Relaxed structures: HfZrSbAs

One point defect at a time was put into HfZrSbAs: As vacancy; Sb-on-Zr antisite; Hf vacancy. The perfect cell has 32 atoms. Its lattice was held, and the atoms relaxed.

A neutral As vacancy in HfZrSbAs (P-6m2), 32-atom cell, relaxed in r2SCAN:
{"group": "P3m1", "cell": {"a": 7.842, "c": 13.242}, "sites": [["As", "1b", "1/3", "2/3", 0.7433], ["As", "3d", 0.3329, 0.1665, 0.747], ["As", "3d", 0.3345, 0.1673, 0.2554], ["Hf", "1a", 0, 0, 0.3596], ["Hf", "1a", 0, 0, 0.6413], ["Hf", "3d", 0.0175, 0.5087, 0.357], ["Hf", "3d", 0.5025, 0.005, 0.6394], ["Sb", "1a", 0, 0, 0.0053], ["Sb", "1c", "2/3", "1/3", 0.4907], ["Sb", "3d", 0.0032, 0.5016, 0.0014], ["Sb", "3d", 0.1675, 0.3351, 0.5007], ["Zr", "1c", "2/3", "1/3", 0.144], ["Zr", "1c", "2/3", "1/3", 0.8567], ["Zr", "3d", 0.1674, 0.3347, 0.1444], ["Zr", "3d", 0.1679, 0.3357, 0.8566]]}

A neutral As vacancy in HfZrSbAs (P-6m2), 32-atom cell, relaxed in PBEsol:
{"group": "P3m1", "cell": {"a": 7.745, "c": 13.177}, "sites": [["As", "1a", 0, 0, 0.742], ["As", "3d", 0.0026, 0.5013, 0.2558], ["As", "3d", 0.5002, 0.0005, 0.7482], ["Hf", "1c", "2/3", "1/3", 0.3588], ["Hf", "1c", "2/3", "1/3", 0.6419], ["Hf", "3d", 0.1538, 0.3075, 0.3554], ["Hf", "3d", 0.1706, 0.3413, 0.6393], ["Sb", "1b", "1/3", "2/3", 0.4882], ["Sb", "1c", "2/3", "1/3", 0.005], ["Sb", "3d", 0.1649, 0.3298, 0.0017], ["Sb", "3d", 0.3325, 0.1663, 0.5013], ["Zr", "1b", "1/3", "2/3", 0.1443], ["Zr", "1b", "1/3", "2/3", 0.8572], ["Zr", "3d", 0.3299, 0.1649, 0.8564], ["Zr", "3d", 0.3323, 0.1662, 0.1452]]}

A neutral Sb-on-Zr antisite in HfZrSbAs (P-6m2), 32-atom cell, relaxed in r2SCAN:
{"group": "P3m1", "cell": {"a": 7.842, "c": 13.242}, "sites": [["As", "1c", "2/3", "1/3", 0.2563], ["As", "1c", "2/3", "1/3", 0.7476], ["As", "3d", 0.1625, 0.3251, 0.2576], ["As", "3d", 0.1648, 0.3296, 0.7446], ["Hf", "1b", "1/3", "2/3", 0.3638], ["Hf", "1b", "1/3", "2/3", 0.6439], ["Hf", "3d", 0.3355, 0.1677, 0.6418], ["Hf", "3d", 0.3373, 0.1687, 0.3642], ["Sb", "1a", 0, 0, 0.0961], ["Sb", "1a", 0, 0, 0.5027], ["Sb", "1b", "1/3", "2/3", 0.0024], ["Sb", "3d", 0.0021, 0.501, 0.503], ["Sb", "3d", 0.3606, 0.1803, 0.9966], ["Zr", "1a", 0, 0, 0.8553], ["Zr", "3d", 0.0059, 0.503, 0.1502], ["Zr", "3d", 0.0087, 0.5044, 0.8528]]}

A neutral Sb-on-Zr antisite in HfZrSbAs (P-6m2), 32-atom cell, relaxed in PBEsol:
{"group": "P3m1", "cell": {"a": 7.745, "c": 13.177}, "sites": [["As", "1c", "2/3", "1/3", 0.2548], ["As", "1c", "2/3", "1/3", 0.7485], ["As", "3d", 0.1603, 0.3206, 0.2561], ["As", "3d", 0.1644, 0.3289, 0.7453], ["Hf", "1b", "1/3", "2/3", 0.3613], ["Hf", "1b", "1/3", "2/3", 0.6446], ["Hf", "3d", 0.3361, 0.168, 0.6419], ["Hf", "3d", 0.3389, 0.1695, 0.3642], ["Sb", "1a", 0, 0, 0.0997], ["Sb", "1a", 0, 0, 0.5025], ["Sb", "1b", "1/3", "2/3", 0.0021], ["Sb", "3d", 0.0037, 0.5019, 0.5029], ["Sb", "3d", 0.3615, 0.1808, 0.9967], ["Zr", "1a", 0, 0, 0.8568], ["Zr", "3d", 0.0067, 0.5033, 0.1501], ["Zr", "3d", 0.0086, 0.5043, 0.8528]]}

A neutral Hf vacancy in HfZrSbAs (P-6m2), 32-atom cell, relaxed in r2SCAN:
{"group": "P3m1", "cell": {"a": 7.842, "c": 13.242}, "sites": [["As", "1b", "1/3", "2/3", 0.2551], ["As", "1b", "1/3", "2/3", 0.7494], ["As", "3d", 0.3264, 0.1632, 0.2592], ["As", "3d", 0.3361, 0.168, 0.7432], ["Hf", "1a", 0, 0, 0.6382], ["Hf", "3d", 0.0101, 0.5051, 0.637], ["Hf", "3d", 0.5007, 0.0014, 0.3606], ["Sb", "1a", 0, 0, 0.0008], ["Sb", "1c", "2/3", "1/3", 0.5014], ["Sb", "3d", 0.162, 0.324, 0.4972], ["Sb", "3d", 0.5001, 0.0002, 0.0003], ["Zr", "1c", "2/3", "1/3", 0.1434], ["Zr", "1c", "2/3", "1/3", 0.8568], ["Zr", "3d", 0.1649, 0.3299, 0.8566], ["Zr", "3d", 0.1659, 0.3317, 0.1446]]}

A neutral Hf vacancy in HfZrSbAs (P-6m2), 32-atom cell, relaxed in PBEsol:
{"group": "P3m1", "cell": {"a": 7.745, "c": 13.177}, "sites": [["As", "1b", "1/3", "2/3", 0.2549], ["As", "1b", "1/3", "2/3", 0.7499], ["As", "3d", 0.3196, 0.1598, 0.2608], ["As", "3d", 0.3369, 0.1685, 0.7432], ["Hf", "1a", 0, 0, 0.6397], ["Hf", "3d", 0.0106, 0.5053, 0.6368], ["Hf", "3d", 0.5012, 0.0025, 0.3597], ["Sb", "1a", 0, 0, 0.0008], ["Sb", "1c", "2/3", "1/3", 0.5016], ["Sb", "3d", 0.1606, 0.3213, 0.4957], ["Sb", "3d", 0.5007, 0.0015, 0.0004], ["Zr", "1c", "2/3", "1/3", 0.146], ["Zr", "1c", "2/3", "1/3", 0.8565], ["Zr", "3d", 0.1648, 0.3296, 0.8563], ["Zr", "3d", 0.1663, 0.3326, 0.1444]]}
